Relaxed structures: SnSiGe8C2

Biaxial strain was applied to SnSiGe8C2 in the (010) plane. Positive strain is tensile. Indices refer to the conventional cell of the ordered crystal (Cm). The atoms and the rest of the lattice relaxed, so that the only stress is the imposed one.

SnSiGe8C2 (Cm), relaxed in PBEsol (GPAW):
{"group": "Cm", "cell": {"a": 19.887, "b": 3.796, "c": 6.579, "beta": 109.25}, "sites": [["C", "2a", 0.3378, 0, 0.6553], ["C", "2a", 0.3413, 0.5, 0.1921], ["Ge", "2a", 0.1205, 0, 0.1279], ["Ge", "2a", 0.1231, 0.5, 0.6168], ["Ge", "2a", 0.167, 0, 0.838], ["Ge", "2a", 0.1756, 0.5, 0.3387], ["Ge", "2a", 0.3079, 0.5, 0.4706], ["Ge", "2a", 0.4446, 0, 0.7713], ["Ge", "2a", 0.4901, 0.5, 0.9984], ["Ge", "2a", 0.4938, 0, 0.4837], ["Si", "2a", 0.4419, 0.5, 0.2805], ["Sn", "2a", 0.3063, 0, 0.9766]]}

SnSiGe8C2 (Cm), -1.6% biaxial strain in the (010) plane, relaxed in PBEsol (GPAW):
{"group": "Cm", "cell": {"a": 19.568, "b": 3.833, "c": 6.474, "beta": 109.26}, "sites": [["C", "2a", 0.3373, 0, 0.6554], ["C", "2a", 0.3407, 0.5, 0.1916], ["Ge", "2a", 0.1208, 0, 0.1319], ["Ge", "2a", 0.1236, 0.5, 0.6204], ["Ge", "2a", 0.1668, 0, 0.8381], ["Ge", "2a", 0.1756, 0.5, 0.3385], ["Ge", "2a", 0.3079, 0.5, 0.4717], ["Ge", "2a", 0.4451, 0, 0.771], ["Ge", "2a", 0.4899, 0.5, 0.9946], ["Ge", "2a", 0.4938, 0, 0.4792], ["Si", "2a", 0.4422, 0.5, 0.2803], ["Sn", "2a", 0.3064, 0, 0.9773]]}

SnSiGe8C2 (Cm), -0.8% biaxial strain in the (010) plane, relaxed in PBEsol (GPAW):
{"group": "Cm", "cell": {"a": 19.727, "b": 3.814, "c": 6.527, "beta": 109.26}, "sites": [["C", "2a", 0.3376, 0, 0.6554], ["C", "2a", 0.341, 0.5, 0.1919], ["Ge", "2a", 0.1207, 0, 0.1297], ["Ge", "2a", 0.1233, 0.5, 0.6184], ["Ge", "2a", 0.1669, 0, 0.838], ["Ge", "2a", 0.1756, 0.5, 0.3385], ["Ge", "2a", 0.3079, 0.5, 0.4711], ["Ge", "2a", 0.4449, 0, 0.7713], ["Ge", "2a", 0.49, 0.5, 0.9967], ["Ge", "2a", 0.4938, 0, 0.4817], ["Si", "2a", 0.442, 0.5, 0.2805], ["Sn", "2a", 0.3063, 0, 0.9768]]}

SnSiGe8C2 (Cm), +0.8% biaxial strain in the (010) plane, relaxed in PBEsol (GPAW):
{"group": "Cm", "cell": {"a": 20.045, "b": 3.779, "c": 6.632, "beta": 109.26}, "sites": [["C", "2a", 0.3381, 0, 0.6551], ["C", "2a", 0.3416, 0.5, 0.1923], ["Ge", "2a", 0.1204, 0, 0.1262], ["Ge", "2a", 0.1229, 0.5, 0.6153], ["Ge", "2a", 0.1671, 0, 0.8382], ["Ge", "2a", 0.1756, 0.5, 0.339], ["Ge", "2a", 0.308, 0.5, 0.4703], ["Ge", "2a", 0.4444, 0, 0.7712], ["Ge", "2a", 0.4901, 0.5, 0], ["Ge", "2a", 0.4938, 0, 0.4855], ["Si", "2a", 0.4417, 0.5, 0.2804], ["Sn", "2a", 0.3063, 0, 0.9765]]}

SnSiGe8C2 (Cm), +1.6% biaxial strain in the (010) plane, relaxed in PBEsol (GPAW):
{"group": "Cm", "cell": {"a": 20.205, "b": 3.762, "c": 6.685, "beta": 109.26}, "sites": [["C", "2a", 0.3385, 0, 0.6548], ["C", "2a", 0.3419, 0.5, 0.1925], ["Ge", "2a", 0.1202, 0, 0.1247], ["Ge", "2a", 0.1227, 0.5, 0.6141], ["Ge", "2a", 0.1672, 0, 0.8385], ["Ge", "2a", 0.1756, 0.5, 0.3394], ["Ge", "2a", 0.3081, 0.5, 0.47], ["Ge", "2a", 0.4442, 0, 0.7709], ["Ge", "2a", 0.4901, 0.5, 0.0013], ["Ge", "2a", 0.4937, 0, 0.487], ["Si", "2a", 0.4415, 0.5, 0.2802], ["Sn", "2a", 0.3062, 0, 0.9766]]}

SnSiGe8C2 (Cm), +1.6% biaxial strain in the (010) plane, other dimensions held, relaxed in PBEsol (GPAW):
{"group": "Cm", "cell": {"a": 20.205, "b": 3.796, "c": 6.685, "beta": 109.26}, "sites": [["C", "2a", 0.3385, 0, 0.6553], ["C", "2a", 0.342, 0.5, 0.1924], ["Ge", "2a", 0.1205, 0, 0.1257], ["Ge", "2a", 0.1227, 0.5, 0.6151], ["Ge", "2a", 0.167, 0, 0.838], ["Ge", "2a", 0.1754, 0.5, 0.3391], ["Ge", "2a", 0.3081, 0.5, 0.4701], ["Ge", "2a", 0.4443, 0, 0.7713], ["Ge", "2a", 0.4901, 0.5, 0.0002], ["Ge", "2a", 0.4935, 0, 0.4858], ["Si", "2a", 0.4417, 0.5, 0.2802], ["Sn", "2a", 0.3063, 0, 0.9769]]}
